Relaxed structures: Mo3Sn

In Mo3Sn, one Sn atom in 8 was replaced by Be, Y or Lu. All runs used one cell of 32 atoms, in which the atoms and the lattice relaxed.

Mo3Sn (Pm-3n), relaxed in HSE12s:
{"group": "Pm-3n", "cell": {"a": 5.055}, "sites": [["Mo", "6d", 0, 0.25, 0.5], ["Sn", "2a", 0, 0, 0]]}

Be substituting for Sn in Mo3Sn (Pm-3n), 1 in 8, relaxed in r2SCAN:
{"group": "Im-3", "cell": {"a": 10.126}, "sites": [["Be", "2a", 0, 0, 0], ["Mo", "24g", 0, 0.1213, 0.2405], ["Mo", "24g", 0, 0.3754, 0.2494], ["Sn", "6b", 0, 0, 0.5], ["Sn", "8c", 0.25, 0.25, 0.25]]}

Be substituting for Sn in Mo3Sn (Pm-3n), 1 in 8, relaxed in PBEsol:
{"group": "Im-3", "cell": {"a": 10.066}, "sites": [["Be", "2a", 0, 0, 0], ["Mo", "24g", 0, 0.1216, 0.2405], ["Mo", "24g", 0, 0.3751, 0.2494], ["Sn", "6b", 0, 0, 0.5], ["Sn", "8c", 0.25, 0.25, 0.25]]}

Be substituting for Sn in Mo3Sn (Pm-3n), 1 in 8, relaxed in HSE06:
{"group": "Im-3", "cell": {"a": 10.071}, "sites": [["Be", "2a", 0, 0, 0], ["Mo", "24g", 0, 0.121, 0.2404], ["Mo", "24g", 0, 0.3757, 0.2494], ["Sn", "6b", 0, 0, 0.5], ["Sn", "8c", 0.25, 0.25, 0.25]]}

Be substituting for Sn in Mo3Sn (Pm-3n), 1 in 8, relaxed in HSE12s:
{"group": "Im-3", "cell": {"a": 10.05}, "sites": [["Be", "2a", 0, 0, 0], ["Mo", "24g", 0, 0.1211, 0.2404], ["Mo", "24g", 0, 0.3757, 0.2494], ["Sn", "6b", 0, 0, 0.5], ["Sn", "8c", 0.25, 0.25, 0.25]]}

Y substituting for Sn in Mo3Sn (Pm-3n), 1 in 8, relaxed in r2SCAN:
{"group": "Im-3", "cell": {"a": 10.228}, "sites": [["Mo", "24g", 0, 0.1258, 0.2554], ["Mo", "24g", 0, 0.3743, 0.2481], ["Sn", "6b", 0, 0, 0.5], ["Sn", "8c", 0.25, 0.25, 0.25], ["Y", "2a", 0, 0, 0]]}

Y substituting for Sn in Mo3Sn (Pm-3n), 1 in 8, relaxed in PBEsol:
{"group": "Im-3", "cell": {"a": 10.163}, "sites": [["Mo", "24g", 0, 0.1256, 0.2547], ["Mo", "24g", 0, 0.3745, 0.2482], ["Sn", "6b", 0, 0, 0.5], ["Sn", "8c", 0.25, 0.25, 0.25], ["Y", "2a", 0, 0, 0]]}

Y substituting for Sn in Mo3Sn (Pm-3n), 1 in 8, relaxed in HSE06:
{"group": "Im-3", "cell": {"a": 10.175}, "sites": [["Mo", "24g", 0, 0.1258, 0.2559], ["Mo", "24g", 0, 0.3739, 0.2478], ["Sn", "6b", 0, 0, 0.5], ["Sn", "8c", 0.25, 0.25, 0.25], ["Y", "2a", 0, 0, 0]]}

Y substituting for Sn in Mo3Sn (Pm-3n), 1 in 8, relaxed in HSE12s:
{"group": "Im-3", "cell": {"a": 10.154}, "sites": [["Mo", "24g", 0, 0.1257, 0.256], ["Mo", "24g", 0, 0.3739, 0.2478], ["Sn", "6b", 0, 0, 0.5], ["Sn", "8c", 0.25, 0.25, 0.25], ["Y", "2a", 0, 0, 0]]}

Lu substituting for Sn in Mo3Sn (Pm-3n), 1 in 8, relaxed in r2SCAN:
{"group": "Im-3", "cell": {"a": 10.212}, "sites": [["Lu", "2a", 0, 0, 0], ["Mo", "24g", 0, 0.1247, 0.253], ["Mo", "24g", 0, 0.3747, 0.2482], ["Sn", "6b", 0, 0, 0.5], ["Sn", "8c", 0.25, 0.25, 0.25]]}

Lu substituting for Sn in Mo3Sn (Pm-3n), 1 in 8, relaxed in PBEsol:
{"group": "Im-3", "cell": {"a": 10.149}, "sites": [["Lu", "2a", 0, 0, 0], ["Mo", "24g", 0, 0.1248, 0.2527], ["Mo", "24g", 0, 0.3746, 0.2482], ["Sn", "6b", 0, 0, 0.5], ["Sn", "8c", 0.25, 0.25, 0.25]]}

Lu substituting for Sn in Mo3Sn (Pm-3n), 1 in 8, relaxed in r2SCAN+SOC:
{"group": "Im-3", "cell": {"a": 10.211}, "sites": [["Lu", "2a", 0, 0, 0], ["Mo", "24g", 0, 0.1248, 0.253], ["Mo", "24g", 0, 0.3746, 0.2482], ["Sn", "6b", 0, 0, 0.5], ["Sn", "8c", 0.25, 0.25, 0.25]]}

Lu substituting for Sn in Mo3Sn (Pm-3n), 1 in 8, relaxed in HSE06:
{"group": "Im-3", "cell": {"a": 10.161}, "sites": [["Lu", "2a", 0, 0, 0], ["Mo", "24g", 0, 0.1247, 0.2538], ["Mo", "24g", 0, 0.3746, 0.248], ["Sn", "6b", 0, 0, 0.5], ["Sn", "8c", 0.25, 0.25, 0.25]]}

Lu substituting for Sn in Mo3Sn (Pm-3n), 1 in 8, relaxed in HSE12s:
{"group": "Im-3", "cell": {"a": 10.142}, "sites": [["Lu", "2a", 0, 0, 0], ["Mo", "24g", 0, 0.1248, 0.2542], ["Mo", "24g", 0, 0.3744, 0.248], ["Sn", "6b", 0, 0, 0.5], ["Sn", "8c", 0.25, 0.25, 0.25]]}
